Crystal record: TiNb2MoCo8 (P-4m2)

The starting structure is that of NbCo2 (Fd-3m), with 1/4 of the Nb replaced by Ti and 1/4 of the Nb replaced by Mo in one ordered arrangement.

Method
The geometry is from PBE (VASP, 450 eV cutoff) under symmetry constraints. Values from the machine-learned potential PET-OMat-S follow a separate relaxation.

Computing times, on virtual CPUs of a shared server
Method | k-points | One run
PBE (VASP) | 6×6×5 | not given
r2SCAN (Quantum ESPRESSO) | 6×6×5 | 21 min on 16 CPUs
PET-OMat-S | n/a | under 1 s on 1 CPU
One run is the wall time to compute the 12-atom cell from scratch, at fixed geometry with those k-points, plus any analysis of its bands, orbitals and charges, which differs between methods.

The density of states is a broadened average over interpolated bands, and can be 20% or more from the value at the Fermi level itself. Bulk TiNb2MoCo8 was computed with parallel spins. At its relaxed geometry under PBE, one antiparallel start ends within 15 meV per magnetic atom, so the true order is left open. The k-mesh alone can make changes of about 3% in the density of states, so its trend here is hardly resolved.

Structure
data_TiNb2MoCo8
_symmetry_space_group_name_H-M 'P-4m2'
_symmetry_Int_Tables_number 115
_cell_length_a 4.722
_cell_length_b 4.722
_cell_length_c 6.677
_cell_angle_alpha 90
_cell_angle_beta 90
_cell_angle_gamma 90
loop_
_atom_site_label
_atom_site_fract_x
_atom_site_fract_y
_atom_site_fract_z
Ti1 0 0 0
Co1 0.2512 0 0.3739
Co2 0.5 0.2497 0.1245
Nb1 0 0.5 0.2586
Mo1 0.5 0.5 0.5

Properties
Method | Formation energy (eV/atom) | Spin moment per atom (μB) | Volume per atom (Å³) | Density of states within 0.4 eV of E_F (states/eV per atom)
PBE | −0.151 | 0.33 | 12.41 | 1.58
PET-OMat-S | −0.149 | n/a | 12.37 | n/a

It has no band gap in PBE, and the states at the Fermi level are mainly Co d.

Stability
At 0 K, PET-OMat-S finds a vibration that is very soft or unstable.